Relaxed structures: In4Bi

Films of In4Bi with (010) faces were cut to different thicknesses. Each has the bulk's composition, and bare surfaces. Indices refer to the conventional cell of the ordered crystal (C2/m). The in-plane lattice was held at the bulk's, and all atoms relaxed.

The (010) surface of In4Bi (C2/m), 4.7 Å film, relaxed in PBEsol:
10
Lattice="8.063 -0.0006 0 -1.0823 7.1572 0 0 0 15.3391" pbc="T T F"
In 5.983 0.7 6.375
Bi 3.49 3.578 6.38
In 0.998 6.457 6.375
In 0.483 2.277 6.69
In 6.497 4.879 6.69
In 3.007 1.301 8.649
In 3.974 5.855 8.649
Bi 0 0 8.959
In 5.571 2.878 8.964
In 1.41 4.279 8.964

The (010) surface of In4Bi (C2/m), 7.0 Å film, relaxed in PBEsol:
15
Lattice="8.063 -0.0006 0 -1.0823 7.1572 0 0 0 17.6781" pbc="T T F"
In 0.594 2.027 6.409
In 6.386 5.129 6.409
In 5.519 0.852 6.566
Bi 3.49 3.578 6.598
In 1.462 6.304 6.566
Bi 0 0 8.839
In 3.044 1.45 8.839
In 6.09 2.966 8.839
In 0.891 4.191 8.839
In 3.937 5.707 8.839
In 5.519 0.852 11.112
Bi 3.49 3.578 11.08
In 1.462 6.304 11.112
In 0.594 2.027 11.269
In 6.386 5.129 11.269

The (010) surface of In4Bi (C2/m), 9.4 Å film, relaxed in PBEsol:
20
Lattice="8.063 -0.0006 0 -1.0823 7.1572 0 0 0 20.0172" pbc="T T F"
In 5.573 0.86 6.54
In 0.51 2.244 6.519
Bi 3.49 3.578 6.479
In 6.471 4.913 6.519
In 1.407 6.297 6.54
In 3.069 1.45 8.726
In 3.912 5.707 8.726
Bi 0 0 8.875
In 6.064 2.883 8.957
In 0.917 4.273 8.957
In 5.489 0.694 11.06
Bi 3.49 3.578 11.142
In 1.491 6.462 11.06
In 0.421 2.128 11.291
In 6.559 5.028 11.291
Bi 0 0 13.538
In 2.98 1.335 13.498
In 5.98 2.718 13.477
In 1.001 4.439 13.477
In 4 5.822 13.498
